Relaxed structures: Sn5Te6

In Sn5Te6, one Te atom in 18 (site 1 of 2) was replaced by P, Se or I. All runs used one cell of 33 atoms, in which the atoms and the lattice relaxed.

Sn5Te6 (C2/m), relaxed in PBEsol:
{"group": "C2/m", "cell": {"a": 7.49, "b": 13.147, "c": 7.554, "beta": 110.43}, "sites": [["Sn", "2a", 0, 0, 0], ["Sn", "4g", 0, 0.3228, 0], ["Sn", "4h", 0, 0.1613, 0.5], ["Te", "4i", 0.247, 0.5, 0.2467], ["Te", "8j", 0.2437, 0.3357, 0.7434]]}

Sn5Te6 (C2/m), relaxed in HSE06:
{"group": "C2/m", "cell": {"a": 7.56, "b": 13.255, "c": 7.66, "beta": 110.06}, "sites": [["Sn", "2a", 0, 0, 0], ["Sn", "4g", 0, 0.3252, 0], ["Sn", "4h", 0, 0.1611, 0.5], ["Te", "4i", 0.2457, 0, 0.749], ["Te", "8j", 0.2493, 0.1674, 0.25]]}

P substituting for Te (site 1 of 2) in Sn5Te6 (C2/m), 1 in 18, relaxed in r2SCAN:
33
Lattice="1.2074 -6.5835 7.1429 1.2074 6.5835 7.1429 -10.1628 0 7.1991" pbc="T T T"
Te -2.519 0 1.805
Sn -1.179 -1.892 3.82
Sn -1.179 1.892 3.82
P -0.333 0 5.537
Sn 1.129 -2.159 7.045
Sn 1.129 2.159 7.045
Sn -2.564 -4.259 7.186
Sn -2.467 0 7.17
Sn -2.564 4.259 7.186
Te -1.305 -2.158 8.941
Te -5.119 0 8.941
Te -1.305 2.158 8.941
Te -5.098 -4.397 8.966
Te -5.098 4.397 8.966
Sn -3.852 -2.128 10.744
Sn -3.852 2.128 10.744
Te 1.148 -2.207 12.44
Te 1.148 2.207 12.44
Te -2.625 -4.398 12.495
Te -6.402 -2.179 12.482
Te -2.601 0 12.507
Te -6.402 2.179 12.482
Te -2.625 4.398 12.495
Sn -5.19 -4.295 14.34
Sn -5.135 0 14.299
Sn 2.406 0 14.279
Sn -5.19 4.295 14.34
Te -7.739 -4.353 16.072
Te -7.661 0 16.076
Te -7.739 4.353 16.072
Sn -6.472 -2.155 17.887
Sn -6.472 2.155 17.887
Te -5.245 0 19.681

P substituting for Te (site 1 of 2) in Sn5Te6 (C2/m), 1 in 18, relaxed in PBEsol:
33
Lattice="1.1558 -6.5098 6.9954 1.1558 6.5098 6.9954 -10.0671 0 7.1077" pbc="T T T"
Sn -1.184 -1.889 3.7
Sn -1.184 1.889 3.7
Te -3.844 -2.115 5.251
Te -3.844 2.115 5.251
Te -7.547 0 5.357
P -0.305 0 5.446
Sn 1.061 -2.132 6.858
Sn 1.061 2.132 6.858
Sn -2.565 -4.173 7.057
Sn -2.454 0 7.061
Sn -2.565 4.173 7.057
Te -5.123 0 8.777
Te -5.045 -4.386 8.874
Te -1.282 -2.142 8.861
Te -1.282 2.142 8.861
Te -5.045 4.386 8.874
Sn -3.846 -2.097 10.547
Sn -3.846 2.097 10.547
Te 1.024 -2.139 12.147
Te 1.024 2.139 12.147
Te -6.421 -2.113 12.236
Te -6.421 2.113 12.236
Te -2.577 0 12.316
Sn -5.132 0 14.042
Sn 2.301 0 13.967
Sn -5.189 -4.21 14.082
Sn -5.189 4.21 14.082
Te -0.226 0 15.745
Te -7.72 -4.312 15.819
Te -7.672 0 15.764
Te -7.72 4.312 15.819
Sn -6.477 -2.129 17.559
Sn -6.477 2.129 17.559

P substituting for Te (site 1 of 2) in Sn5Te6 (C2/m), 1 in 18, relaxed in HSE06:
33
Lattice="1.2035 -6.5598 7.1247 1.2035 6.5598 7.1247 -10.1289 0 7.1806" pbc="T T T"
Te -2.509 0 1.792
Sn -1.196 -1.888 3.819
Sn -1.196 1.888 3.819
Te -3.814 -2.168 5.344
Te -3.814 2.168 5.344
P -0.379 0 5.536
Sn 1.123 -2.157 7.026
Sn 1.123 2.157 7.026
Sn -2.556 -4.243 7.171
Sn -2.479 0 7.17
Sn -2.556 4.243 7.171
Te -5.072 -4.376 8.938
Te -1.3 -2.146 8.909
Te -5.086 0 8.925
Te -1.3 2.146 8.909
Te -5.072 4.376 8.938
Sn -3.837 -2.12 10.728
Sn -3.837 2.12 10.728
Te -6.363 -2.178 12.447
Te 1.149 -2.199 12.399
Te -6.363 2.178 12.447
Te 1.149 2.199 12.399
Te -2.575 0 12.47
Sn 2.397 0 14.242
Sn -5.181 -4.271 14.309
Sn -5.105 0 14.26
Sn -5.181 4.271 14.309
Te -7.714 -4.335 16.019
Te -7.618 0 16.025
Te -7.714 4.335 16.019
Sn -6.451 -2.14 17.84
Sn -6.451 2.14 17.84
Te -5.235 0 19.632

Se substituting for Te (site 1 of 2) in Sn5Te6 (C2/m), 1 in 18, relaxed in r2SCAN:
33
Lattice="1.2053 -6.6092 7.1824 1.2053 6.6092 7.1824 -10.2017 0 7.2483" pbc="T T T"
Te -2.52 0 1.793
Sn -1.269 -2.025 3.712
Sn -1.269 2.025 3.712
Se -0.281 0 5.411
Sn -2.584 -4.282 7.217
Sn 1.183 -2.278 7.173
Sn -2.571 0 7.229
Sn 1.183 2.278 7.173
Sn -2.584 4.282 7.217
Te -5.14 -4.41 9.016
Te -1.329 -2.204 9.004
Te -5.142 0 9.014
Te -1.329 2.204 9.004
Te -5.14 4.41 9.016
Sn -3.883 -2.142 10.816
Sn -3.883 2.142 10.816
Te 1.158 -2.211 12.547
Te 1.158 2.211 12.547
Te -2.648 -4.408 12.573
Te -6.427 -2.194 12.585
Te -2.646 0 12.574
Te -6.427 2.194 12.585
Te -2.648 4.408 12.573
Sn 2.408 0 14.345
Sn -5.205 -4.313 14.421
Sn -5.172 0 14.387
Sn -5.205 4.313 14.421
Te -7.755 -4.381 16.192
Te -7.679 0 16.218
Te -7.755 4.381 16.192
Sn -6.488 -2.147 18.006
Sn -6.488 2.147 18.006
Te -5.254 0 19.799

Se substituting for Te (site 1 of 2) in Sn5Te6 (C2/m), 1 in 18, relaxed in PBEsol:
33
Lattice="1.1654 -6.5298 7.0552 1.1654 6.5298 7.0552 -10.0846 0 7.157" pbc="T T T"
Sn -1.249 -2.019 3.634
Sn -1.249 2.019 3.634
Te -7.542 0 5.39
Se -0.239 0 5.391
Sn 1.123 -2.235 7
Sn 1.123 2.235 7
Sn -2.571 -4.209 7.104
Sn -2.557 0 7.131
Sn -2.571 4.209 7.104
Te -5.069 -4.397 8.928
Te -1.3 -2.168 8.92
Te -5.138 0 8.862
Te -1.3 2.168 8.92
Te -5.069 4.397 8.928
Sn -3.863 -2.111 10.633
Sn -3.863 2.111 10.633
Te -2.675 -4.394 12.346
Te 1.064 -2.14 12.288
Te 1.064 2.14 12.288
Te -2.675 4.394 12.346
Te -6.417 -2.135 12.354
Te -2.607 0 12.399
Te -6.417 2.135 12.354
Sn -5.176 -4.223 14.185
Sn -5.146 0 14.154
Sn -5.176 4.223 14.185
Te -7.668 0 15.927
Te -0.183 0 15.867
Te -7.693 -4.337 15.962
Te -7.693 4.337 15.962
Sn -6.461 -2.12 17.71
Sn -6.461 2.12 17.71
Sn -7.747 0 21.25

Se substituting for Te (site 1 of 2) in Sn5Te6 (C2/m), 1 in 18, relaxed in HSE06:
33
Lattice="1.1952 -6.5878 7.1726 1.1952 6.5878 7.1726 -10.1654 0 7.2465" pbc="T T T"
Te -2.499 0 1.785
Sn -1.278 -2.016 3.714
Sn -1.278 2.016 3.714
Se -0.307 0 5.415
Sn -2.58 -4.269 7.208
Sn 1.164 -2.266 7.159
Sn -2.579 0 7.229
Sn 1.164 2.266 7.159
Sn -2.58 4.269 7.208
Te -1.336 -2.204 8.985
Te -5.135 0 9.018
Te -1.336 2.204 8.985
Sn -3.877 -2.135 10.809
Sn -3.877 2.135 10.809
Te 1.152 -2.204 12.53
Te -2.642 0 12.546
Te 1.152 2.204 12.53
Te -2.647 -4.389 12.562
Te -6.392 -2.197 12.583
Te -6.392 2.197 12.583
Te -2.647 4.389 12.562
Sn -5.202 -4.302 14.415
Sn -5.151 0 14.37
Sn -5.202 4.302 14.415
Te -7.736 -4.358 16.168
Te -3.93 -2.199 16.171
Te -7.632 0 16.205
Te -3.93 2.199 16.171
Te -7.736 4.358 16.168
Sn -6.474 -2.138 17.992
Sn -6.474 2.138 17.992
Te -5.239 0 19.774
Sn -7.77 0 21.57

I substituting for Te (site 1 of 2) in Sn5Te6 (C2/m), 1 in 18, relaxed in r2SCAN:
33
Lattice="1.2497 -6.6708 7.2306 1.2497 6.6708 7.2306 -10.2245 0 7.2378" pbc="T T T"
Sn -0.002 0 0.003
Te -2.507 0 1.839
I 0.112 0 5.328
Te 0.016 -4.445 5.445
Te 0.016 4.445 5.445
Sn -2.585 -4.357 7.23
Sn -2.585 4.357 7.23
Sn -2.752 0 7.263
Te -1.316 -2.235 9.031
Te -5.123 0 9.033
Te -1.316 2.235 9.031
Te -8.935 -2.204 9.077
Te -8.935 2.204 9.077
Sn -0.109 -4.401 10.759
Sn -0.109 4.401 10.759
Sn -3.879 -2.154 10.866
Sn -3.879 2.154 10.866
Te -6.408 -2.216 12.648
Te -2.622 0 12.628
Te -6.408 2.216 12.648
Te -2.59 -4.423 12.652
Te -2.59 4.423 12.652
Sn -5.164 -4.304 14.45
Sn -5.164 4.304 14.45
Sn -8.926 -2.406 14.543
Sn -5.144 0 14.466
Sn -8.926 2.406 14.543
Te -3.892 -2.227 16.267
Te -7.664 0 16.316
Te -3.892 2.227 16.267
Sn -6.427 -2.134 18.094
Sn -6.427 2.134 18.094
Te -5.193 0 19.886

I substituting for Te (site 1 of 2) in Sn5Te6 (C2/m), 1 in 18, relaxed in PBEsol:
33
Lattice="1.2174 -6.584 7.1141 1.2174 6.584 7.1141 -10.0838 0 7.1426" pbc="T T T"
Sn -0.007 0 0.012
Te -2.522 0 1.791
I 0.107 0 5.273
Te -7.552 0 5.395
Sn -2.555 -4.278 7.119
Sn -2.705 0 7.137
Sn -2.555 4.278 7.119
Te -5.045 -4.42 8.947
Te -1.288 -2.154 8.914
Te -5.097 0 8.876
Te -1.288 2.154 8.914
Te -5.045 4.42 8.947
Te -8.789 -2.148 8.99
Te -8.789 2.148 8.99
Sn -0.12 -4.345 10.599
Sn -0.12 4.345 10.599
Sn -3.837 -2.127 10.692
Sn -3.837 2.127 10.692
Te -2.608 -4.396 12.416
Te -6.367 -2.16 12.427
Te 1.189 -2.171 12.432
Te -6.367 2.16 12.427
Te 1.189 2.171 12.432
Te -2.608 4.396 12.416
Te -2.57 0 12.461
Sn -5.107 -4.227 14.238
Sn -5.096 0 14.249
Sn -5.107 4.227 14.238
Sn -8.815 -2.393 14.326
Sn -8.815 2.393 14.326
Te -7.625 0 16.043
Sn -6.36 -2.109 17.82
Sn -6.36 2.109 17.82

I substituting for Te (site 1 of 2) in Sn5Te6 (C2/m), 1 in 18, relaxed in HSE06:
33
Lattice="1.2404 -6.6579 7.2139 1.2404 6.6579 7.2139 -10.1994 0 7.2299" pbc="T T T"
Te -2.477 0 1.842
I 0.099 0 5.327
Te 0.027 -4.435 5.447
Te 0.027 4.435 5.447
Sn -2.585 -4.351 7.218
Sn -10.194 0 7.236
Sn -2.75 0 7.243
Sn -2.585 4.351 7.218
Te -1.328 -2.243 9.007
Te -5.116 0 9.005
Te -1.328 2.243 9.007
Te -8.916 -2.201 9.063
Te -8.916 2.201 9.063
Sn -0.113 -4.394 10.738
Sn -0.113 4.394 10.738
Sn -3.882 -2.141 10.841
Sn -3.882 2.141 10.841
Te -2.59 -4.4 12.633
Te -6.398 -2.209 12.627
Te -2.639 0 12.592
Te -6.398 2.209 12.627
Te -2.59 4.4 12.633
Sn -5.161 -4.292 14.416
Sn -5.139 0 14.435
Sn -5.161 4.292 14.416
Sn -8.912 -2.398 14.523
Sn -8.912 2.398 14.523
Te -3.903 -2.227 16.221
Te -3.903 2.227 16.221
Te -7.634 0 16.297
Sn -6.422 -2.131 18.062
Sn -6.422 2.131 18.062
Te -5.201 0 19.84
